Relaxed structures: AlB3N4

Hydrostatic pressure was applied to AlB3N4. The atoms and the lattice relaxed at each pressure.

AlB3N4 (Pmm2), at 1.5 GPa, relaxed in PBE+D3(BJ) (VASP):
{"group": "Pmm2", "cell": {"a": 2.636, "b": 6.15, "c": 4.701}, "sites": [["Al", "1b", 0, 0.5, 0.1646], ["B", "1a", 0, 0, 0.4985], ["B", "1c", 0.5, 0, 0.9932], ["B", "1d", 0.5, 0.5, 0.6693], ["N", "1a", 0, 0, 0.1617], ["N", "1b", 0, 0.5, 0.804], ["N", "1c", 0.5, 0, 0.6631], ["N", "1d", 0.5, 0.5, 0.3789]]}

AlB3N4 (Pmm2), at 3 GPa, relaxed in PBE+D3(BJ) (VASP):
{"group": "Pmm2", "cell": {"a": 2.631, "b": 5.985, "c": 4.696}, "sites": [["Al", "1b", 0, 0.5, 0.1645], ["B", "1a", 0, 0, 0.4987], ["B", "1c", 0.5, 0, 0.9929], ["B", "1d", 0.5, 0.5, 0.6693], ["N", "1a", 0, 0, 0.1617], ["N", "1b", 0, 0.5, 0.804], ["N", "1c", 0.5, 0, 0.6633], ["N", "1d", 0.5, 0.5, 0.3789]]}

AlB3N4 (Pmm2), at 4.5 GPa, relaxed in PBE+D3(BJ) (VASP):
{"group": "Pmm2", "cell": {"a": 2.628, "b": 5.855, "c": 4.69}, "sites": [["Al", "1b", 0, 0.5, 0.1644], ["B", "1a", 0, 0, 0.4989], ["B", "1c", 0.5, 0, 0.9925], ["B", "1d", 0.5, 0.5, 0.6694], ["N", "1a", 0, 0, 0.1616], ["N", "1b", 0, 0.5, 0.804], ["N", "1c", 0.5, 0, 0.6634], ["N", "1d", 0.5, 0.5, 0.3791]]}
